Relaxed structures: TiCu2

The outermost plane of Cu on both faces of a (10-10) film of TiCu2 was replaced by Co, Ag or Ir. The film has 6 atoms in its cell. They relaxed, at the in-plane lattice that an earlier step gave it.

A (10-10) film of TiCu2, about 7 Å thick, relaxed in PBEsol (VASP):
6
Lattice="4.1953 0 0 0 2.5119 0 0 0 19.0569" pbc="T T F"
Cu 0 1.256 6.51
Ti 2.098 0 7.777
Cu 0 1.256 8.918
Cu 2.098 1.256 10.138
Ti 0 0 11.28
Cu 2.098 1.256 12.547

A (10-10) film of TiCu2, about 7 Å thick, relaxed in r2SCAN (our DFT code):
6
Lattice="4.1953 0 0 0 2.5119 0 0 0 19.0569" pbc="T T F"
Cu 0 1.256 6.494
Ti 2.098 0 7.766
Cu 0 1.256 8.914
Cu 2.098 1.256 10.143
Ti 0 0 11.291
Cu 2.098 1.256 12.563

A (10-10) film of TiCu2, about 7 Å thick, with Co for the outermost Cu, spin-polarized, relaxed in PBEsol (VASP):
6
Lattice="4.1953 0 0 0 2.5119 0 0 0 19.0221" pbc="T T F"
Co 0 1.256 6.586
Ti 2.098 0 7.657
Cu 0 1.256 8.939
Cu 2.098 1.256 10.083
Ti 0 0 11.365
Co 2.098 1.256 12.436

A (10-10) film of TiCu2, about 7 Å thick, with Co for the outermost Cu, spin-polarized, relaxed in r2SCAN (our DFT code) (doubtful):
6
Lattice="4.1953 0 0 0 2.5119 0 0 0 19.0221" pbc="T T F"
Co 0 1.256 6.493
Ti 2.098 0 7.659
Cu 0 1.256 8.919
Cu 2.098 1.256 10.103
Ti 0 0 11.363
Co 2.098 1.256 12.529

A (10-10) film of TiCu2, about 7 Å thick, with Ag for the outermost Cu, relaxed in PBEsol (VASP):
6
Lattice="4.1953 0 0 0 2.5119 0 0 0 19.0221" pbc="T T F"
Ag 0 1.256 6.24
Ti 2.098 0 7.805
Cu 0 1.256 8.879
Cu 2.098 1.256 10.143
Ti 0 0 11.217
Ag 2.098 1.256 12.782

A (10-10) film of TiCu2, about 7 Å thick, with Ag for the outermost Cu, relaxed in r2SCAN (our DFT code):
6
Lattice="4.1953 0 0 0 2.5119 0 0 0 19.0221" pbc="T T F"
Ag 0 1.256 6.183
Ti 2.098 0 7.796
Cu 0 1.256 8.873
Cu 2.098 1.256 10.149
Ti 0 0 11.226
Ag 2.098 1.256 12.839

A (10-10) film of TiCu2, about 7 Å thick, with Ir for the outermost Cu, relaxed in PBEsol (VASP):
6
Lattice="4.1953 0 0 0 2.5119 0 0 0 19.0221" pbc="T T F"
Ir 0 1.256 6.461
Ti 2.098 0 7.63
Cu 0 1.256 8.968
Cu 2.098 1.256 10.054
Ti 0 0 11.392
Ir 2.098 1.256 12.561

A (10-10) film of TiCu2, about 7 Å thick, with Ir for the outermost Cu, relaxed in r2SCAN (our DFT code):
6
Lattice="4.1953 0 0 0 2.5119 0 0 0 19.0221" pbc="T T F"
Ir 0 1.256 6.437
Ti 2.098 0 7.625
Cu 0 1.256 8.963
Cu 2.098 1.256 10.059
Ti 0 0 11.397
Ir 2.098 1.256 12.585
